Trigonal Pb3Zn2Se2Te3 from first principles

This crystal was modelled from Pb3Hg2Se2Te3 (R3m; itself made from PbTe by substitution) by replacing Hg by Zn.

VASP relaxed the cell in r2SCAN, with PBE PAW potentials (Zn, Se, Te, Pb_d), a 450 eV cutoff, Gaussian smearing of 0.02 eV. That geometry also served for the hybrid HSE06 (VASP). A copy was also relaxed with PBEsol (VASP).

Computing times, on virtual CPUs of a shared AMD EPYC server
Method | k-points | One run
r2SCAN (VASP) | 6×6×6 | 3 min on 12 CPUs
PBEsol (VASP) | 6×6×6 | 3.1 min on 2 CPUs
HSE06 (VASP) | 4×4×4 | 23 min on 16 CPUs
One run is the wall time to compute the 10-atom cell from scratch, at fixed geometry with those k-points, plus any analysis of its bands, orbitals and charges, which differs between methods.

A machine-learned potential finds that this structure, once disturbed, distorts and gains at least 92 meV per atom. Spin-orbit coupling is left out of the properties listed below, though the crystal holds Pb and Te.

Property | r2SCAN | HSE06 | PBEsol
Band gap (eV) | 0.42 | 0.65 | 0.00
Formation energy (eV/atom) | −0.452 | n/a | −0.326
Volume per atom (Å³) | 30.08 | n/a | 26.93
Harmonic-mean electron mass (m_e) | 0.211 | n/a | n/a
Harmonic-mean hole mass (m_e) | 0.57 | n/a | n/a

In r2SCAN the valence edge is mainly Te p, Se p and Pb s; the conduction edge is mainly Zn s and Pb p.

At 0 K, the machine-learned potential PET-OMat-S finds it unstable, with imaginary vibration at the zone centre (down to 30i cm⁻¹).

The crystal is trigonal (R3m). Its primitive cell in extended XYZ format, in Å:
10
Lattice="4.2983 0 0 -2.1492 -3.7225 0 0 2.4816 -18.7993" pbc="T T T"
Se 0 0 -0.291
Se 2.149 -1.241 -7.558
Te 0 -2.482 -4.429
Te 0 0 -11.707
Te 2.149 1.241 -14.989
Zn 0 0 -5.346
Zn 2.149 -1.241 -12.656
Pb 2.149 -1.241 -1.789
Pb 0 -2.482 -9.065
Pb 0 0 -16.768

Zn has 3 Te at 2.65 to 2.66 Å.